Relaxed structures: CaRhSi

Films of CaRhSi were cut with (100) or (101) faces. Each has the bulk's composition, and bare surfaces. Indices refer to the conventional cell of the ordered crystal (P4/nmm). The in-plane lattice was held at the bulk's, and all atoms relaxed.

CaRhSi (P4/nmm), relaxed in r2SCAN+SOC:
{"group": "P4/nmm", "origin": 2, "cell": {"a": 4.109, "c": 6.94}, "sites": [["Ca", "2c", 0.25, 0.25, 0.6695], ["Rh", "2a", 0.25, 0.75, 0], ["Si", "2c", 0.25, 0.25, 0.1835]]}

The (100) surface of CaRhSi (P4/nmm), 14.3 Å film, relaxed in r2SCAN:
21
Lattice="4.1096 0 0 0 6.9356 0 0 0 25.2276" pbc="T T F"
Ca 2.055 1.959 6.08
Si 2.055 5.849 6.285
Rh 0 6.896 6.572
Ca 0 4.642 8.316
Rh 2.055 0.067 8.54
Si 0 1.28 8.494
Ca 2.055 2.327 10.536
Si 2.055 5.698 10.532
Rh 0 0.017 10.565
Rh 2.055 0.015 12.614
Si 0 1.269 12.614
Ca 0 4.688 12.614
Rh 0 0.017 14.662
Ca 2.055 2.327 14.691
Si 2.055 5.698 14.696
Rh 2.055 0.067 16.687
Si 0 1.28 16.733
Ca 0 4.642 16.912
Rh 0 6.896 18.656
Si 2.055 5.849 18.942
Ca 2.055 1.959 19.148

The (100) surface of CaRhSi (P4/nmm), 14.3 Å film, relaxed in PBEsol:
21
Lattice="4.0757 0 0 0 6.9088 0 0 0 25.2276" pbc="T T F"
Ca 2.038 1.971 6.164
Si 2.038 5.809 6.347
Rh 0 6.878 6.616
Ca 0 4.61 8.361
Si 0 1.296 8.535
Rh 2.038 0.064 8.572
Rh 0 0.013 10.579
Ca 2.038 2.333 10.563
Si 2.038 5.656 10.551
Rh 2.038 0.012 12.614
Si 0 1.272 12.614
Ca 0 4.653 12.614
Rh 0 0.013 14.648
Ca 2.038 2.333 14.665
Si 2.038 5.656 14.677
Rh 2.038 0.064 16.656
Si 0 1.296 16.693
Ca 0 4.61 16.867
Rh 0 6.878 18.612
Si 2.038 5.809 18.88
Ca 2.038 1.971 19.063

The (100) surface of CaRhSi (P4/nmm), 14.3 Å film, relaxed in r2SCAN+SOC:
21
Lattice="4.1096 0 0 0 6.9398 0 0 0 25.2276" pbc="T T F"
Ca 2.055 1.96 6.082
Si 2.055 5.854 6.287
Rh 0 6.9 6.573
Ca 0 4.645 8.318
Rh 2.055 0.067 8.541
Si 0 1.282 8.495
Ca 2.055 2.328 10.536
Si 2.055 5.701 10.532
Rh 0 0.017 10.565
Rh 2.055 0.015 12.614
Si 0 1.269 12.614
Ca 0 4.691 12.614
Rh 0 0.017 14.662
Ca 2.055 2.328 14.691
Si 2.055 5.701 14.696
Rh 2.055 0.067 16.687
Si 0 1.282 16.733
Ca 0 4.645 16.91
Rh 0 6.9 18.655
Si 2.055 5.854 18.941
Ca 2.055 1.96 19.146

The (101) surface of CaRhSi (P4/nmm), 14.0 Å film, relaxed in r2SCAN:
24
Lattice="8.0617 0 0 0 4.1096 0 0 0 26.5851" pbc="T T F"
Si 6.582 0 6.542
Rh 7.239 2.055 7.341
Ca 4.433 2.055 7.517
Ca 1.097 0 7.986
Rh 6.18 0 9.018
Si 7.206 2.055 9.658
Si 3.982 0 9.962
Rh 5.004 2.055 10.677
Ca 1.992 2.055 11.167
Ca 6.955 0 11.863
Rh 3.911 0 12.405
Si 4.976 2.055 13.082
Si 1.777 0 13.504
Rh 2.842 2.055 14.18
Ca 7.859 2.055 14.722
Ca 4.761 0 15.418
Rh 1.749 0 15.908
Si 2.771 2.055 16.624
Si 7.609 0 16.927
Rh 0.573 2.055 17.567
Ca 5.656 2.055 18.599
Ca 2.32 0 19.068
Rh 7.576 0 19.244
Si 0.171 2.055 20.044

The (101) surface of CaRhSi (P4/nmm), 14.0 Å film, relaxed in PBEsol:
24
Lattice="8.0214 0 0 0 4.0757 0 0 0 26.5851" pbc="T T F"
Si 6.516 0 6.573
Rh 7.187 2.038 7.38
Ca 4.381 2.038 7.565
Ca 1.063 0 8.059
Rh 6.124 0 9.039
Si 7.162 2.038 9.698
Si 3.922 0 9.971
Rh 4.96 2.038 10.687
Ca 1.958 2.038 11.186
Ca 6.922 0 11.883
Rh 3.886 0 12.407
Si 4.959 2.038 13.084
Si 1.76 0 13.501
Rh 2.833 2.038 14.178
Ca 7.819 2.038 14.702
Ca 4.761 0 15.399
Rh 1.759 0 15.899
Si 2.797 2.038 16.614
Si 7.579 0 16.887
Rh 0.595 2.038 17.546
Ca 5.657 2.038 18.527
Ca 2.339 0 19.02
Rh 7.554 0 19.205
Si 0.204 2.038 20.012

The (101) surface of CaRhSi (P4/nmm), 14.0 Å film, relaxed in r2SCAN+SOC:
24
Lattice="8.0653 0 0 0 4.1096 0 0 0 26.5851" pbc="T T F"
Si 6.584 0 6.544
Rh 7.24 2.055 7.344
Ca 4.434 2.055 7.52
Ca 1.095 0 7.984
Rh 6.182 0 9.019
Si 7.21 2.055 9.662
Si 3.984 0 9.962
Rh 5.007 2.055 10.678
Ca 1.993 2.055 11.166
Ca 6.958 0 11.865
Rh 3.913 0 12.405
Si 4.978 2.055 13.082
Si 1.778 0 13.503
Rh 2.843 2.055 14.18
Ca 7.863 2.055 14.72
Ca 4.763 0 15.419
Rh 1.749 0 15.907
Si 2.772 2.055 16.623
Si 7.612 0 16.924
Rh 0.574 2.055 17.566
Ca 5.661 2.055 18.601
Ca 2.323 0 19.065
Rh 7.582 0 19.241
Si 0.172 2.055 20.041
